Relaxed structures: ZnHgS2

A uniaxial stress strained ZnHgS2 along [100]. Positive strain is tensile. Indices refer to the conventional cell of the ordered crystal (P-4m2). The atoms and the rest of the lattice relaxed, so that the only stress is the imposed one.

ZnHgS2 (P-4m2), -0.75% uniaxial strain along [100], relaxed in PBEsol (Quantum ESPRESSO):
{"group": "Pmm2", "cell": {"a": 3.911, "b": 3.94, "c": 5.718}, "sites": [["Hg", "1a", 0, 0, 0.9991], ["S", "1b", 0, 0.5, 0.7215], ["S", "1c", 0.5, 0, 0.2801], ["Zn", "1d", 0.5, 0.5, 0.4994]]}

ZnHgS2 (P-4m2), +0.75% uniaxial strain along [100], relaxed in PBEsol (Quantum ESPRESSO):
{"group": "Pmm2", "cell": {"a": 3.942, "b": 3.97, "c": 5.66}, "sites": [["Hg", "1a", 0, 0, 0.999], ["S", "1b", 0, 0.5, 0.7213], ["S", "1c", 0.5, 0, 0.2802], ["Zn", "1d", 0.5, 0.5, 0.4994]]}

ZnHgS2 (P-4m2), +1.5% uniaxial strain along [100], relaxed in PBEsol (Quantum ESPRESSO):
{"group": "Pmm2", "cell": {"a": 3.943, "b": 4.0, "c": 5.63}, "sites": [["Hg", "1a", 0, 0, 0.9981], ["S", "1b", 0, 0.5, 0.722], ["S", "1c", 0.5, 0, 0.2811], ["Zn", "1d", 0.5, 0.5, 0.4988]]}

ZnHgS2 (P-4m2), +1.5% uniaxial strain along [100], other dimensions held, relaxed in PBEsol (Quantum ESPRESSO):
{"group": "Pmm2", "cell": {"a": 3.941, "b": 4.0, "c": 5.69}, "sites": [["Hg", "1a", 0, 0, 0.9981], ["S", "1b", 0, 0.5, 0.7223], ["S", "1c", 0.5, 0, 0.2808], ["Zn", "1d", 0.5, 0.5, 0.4988]]}
